Trigonal SrAl2SnO6 from first principles

This crystal was derived from SrIn2SnO6 (R-3) by replacing In by Al.

We optimised the atoms and lattice with plane-wave r2SCAN in our DFT code, keeping the symmetry. We then ran the hybrid HSE06 (our DFT code) on the result. For comparison we relaxed it with PBEsol (our DFT code) and the machine-learned potential MACE-MPA-0+D3(BJ).

Computing times, on virtual CPUs of a shared AMD EPYC server
Method | k-points | One run
r2SCAN (our DFT code) | 6×6×6 | 52 s on 1 CPU
PBEsol (our DFT code) | 6×6×6 | 31 s on 1 CPU
r2SCAN+D3(BJ) (our DFT code) | 6×6×6 | 19 s on 1 CPU
HLE17 (VASP) | 6×6×6 | not given
HSE06 (our DFT code) | 3×3×3 | 32 s on 1 CPU
Hartree-Fock (our DFT code) | 3×3×3 | 42 s on 1 CPU
HSE06+BSE (VASP) | 6×6×6 | not given
MACE-MPA-0+D3(BJ) | n/a | under 1 s on 1 CPU
One run is the wall time to compute the 10-atom cell from scratch, at fixed geometry with those k-points, plus any analysis of its bands, orbitals and charges, which differs between methods. The time of a method with +BSE in its name includes its semilocal bands and screening, but not the run whose gap it borrows.

Trigonal, R-3 (No. 148, hexagonal axes), with a = 5.085 Å, c = 17.795 Å
O 18f (0.3262, 0.0160, 0.1097)
Sr 3a (0, 0, 0)
Al 6c (0, 0, 0.1750)
Sn 3b (0, 0, 1/2)

Sn has 6 O at 2.06 Å.

Property | r2SCAN | HSE06 | PBEsol | MACE-MPA-0+D3(BJ)
Band gap (eV) | 4.54 | 5.58 | 3.88 | n/a
Formation energy (eV/atom) | −2.830 | n/a | −2.664 | −2.825
Volume per atom (Å³) | 13.28 | n/a | 13.25 | 13.53
Mean static permittivity | 8.9 | n/a | 9.3 | n/a
Bulk modulus (GPa) | n/a | n/a | 115 | 115
Harmonic-mean electron mass (m_e) | 0.436 | n/a | 0.414 | n/a
Harmonic-mean hole mass (m_e) | 1.93 | n/a | 1.92 | n/a
Mean electronic permittivity | 2.94 | n/a | 3.17 | n/a
Shear modulus (GPa) | n/a | n/a | 62 | 57

In r2SCAN the gap is indirect; the valence edge is mainly O p. Hartree-Fock typically makes a semiconductor's gap 5.9 eV too wide. Hartree-Fock in our DFT code disagrees on the band gap, giving 13.61 eV. HLE17 in the program VASP disagrees on the harmonic-mean hole mass, giving 2.60 m_e. Excitons were added by the Bethe-Salpeter equation (HSE06+BSE, in VASP), on r2SCAN bands moved rigidly to the gap of HSE06. In tests, such excitons' binding energies lay 10 to 90% above those of published calculations. The ions are held still. In a polar crystal their screening weakens the real binding, at times severalfold if it is well under 1 eV. The equation's k-mesh and limited bands can put its refractive index 5% off, or 10% near the absorption edge. HSE06's gap is often 1 to 3 eV too narrow in a wide-gap crystal, and about 1 eV in a thin film, which puts the excitons too low by as much, and an index up to 15% too high. In HSE06+BSE, the lowest direct exciton's binding energy is 0.76 eV, the lowest bright exciton's energy is 5.03 eV and the mean refractive index at 589 nm is 1.77. The binding energy counts from the smallest direct gap, and that exciton is bright.

At 0 K, r2SCAN finds no imaginary vibration at the zone centre.